Relaxed structures: CsCdCl3

In CsCdCl3, every Cs atom was replaced by Li or Na. Each began in the structure of CsCdCl3, and the atoms and the lattice relaxed within its symmetry.

CsCdCl3 (Pm-3m), relaxed in PBEsol (Quantum ESPRESSO):
{"group": "Pm-3m", "cell": {"a": 5.208}, "sites": [["Cd", "1b", 0.5, 0.5, 0.5], ["Cl", "3c", 0, 0.5, 0.5], ["Cs", "1a", 0, 0, 0]]}

CsCdCl3 (Pm-3m), relaxed in LDA (VASP):
{"group": "Pm-3m", "cell": {"a": 5.127}, "sites": [["Cd", "1b", 0.5, 0.5, 0.5], ["Cl", "3c", 0, 0.5, 0.5], ["Cs", "1a", 0, 0, 0]]}

CsCdCl3 (Pm-3m), relaxed in r2SCAN (GPAW):
{"group": "Pm-3m", "cell": {"a": 5.251}, "sites": [["Cd", "1b", 0.5, 0.5, 0.5], ["Cl", "3c", 0, 0.5, 0.5], ["Cs", "1a", 0, 0, 0]]}

LiCdCl3 (Pm-3m), unstable to distortion according to a learned potential, relaxed in PBEsol (Quantum ESPRESSO):
{"group": "Pm-3m", "cell": {"a": 5.118}, "sites": [["Cd", "1b", 0.5, 0.5, 0.5], ["Cl", "3c", 0, 0.5, 0.5], ["Li", "1a", 0, 0, 0]]}

LiCdCl3 (Pm-3m), unstable to distortion according to a learned potential, relaxed in LDA (VASP):
{"group": "Pm-3m", "cell": {"a": 5.055}, "sites": [["Cd", "1b", 0.5, 0.5, 0.5], ["Cl", "3c", 0, 0.5, 0.5], ["Li", "1a", 0, 0, 0]]}

LiCdCl3 (Pm-3m), unstable to distortion according to a learned potential, relaxed in r2SCAN (GPAW):
{"group": "Pm-3m", "cell": {"a": 5.153}, "sites": [["Cd", "1b", 0.5, 0.5, 0.5], ["Cl", "3c", 0, 0.5, 0.5], ["Li", "1a", 0, 0, 0]]}

NaCdCl3 (Pm-3m), unstable to distortion according to a learned potential, relaxed in PBEsol (Quantum ESPRESSO):
{"group": "Pm-3m", "cell": {"a": 5.134}, "sites": [["Cd", "1b", 0.5, 0.5, 0.5], ["Cl", "3c", 0, 0.5, 0.5], ["Na", "1a", 0, 0, 0]]}

NaCdCl3 (Pm-3m), unstable to distortion according to a learned potential, relaxed in LDA (VASP):
{"group": "Pm-3m", "cell": {"a": 5.063}, "sites": [["Cd", "1b", 0.5, 0.5, 0.5], ["Cl", "3c", 0, 0.5, 0.5], ["Na", "1a", 0, 0, 0]]}
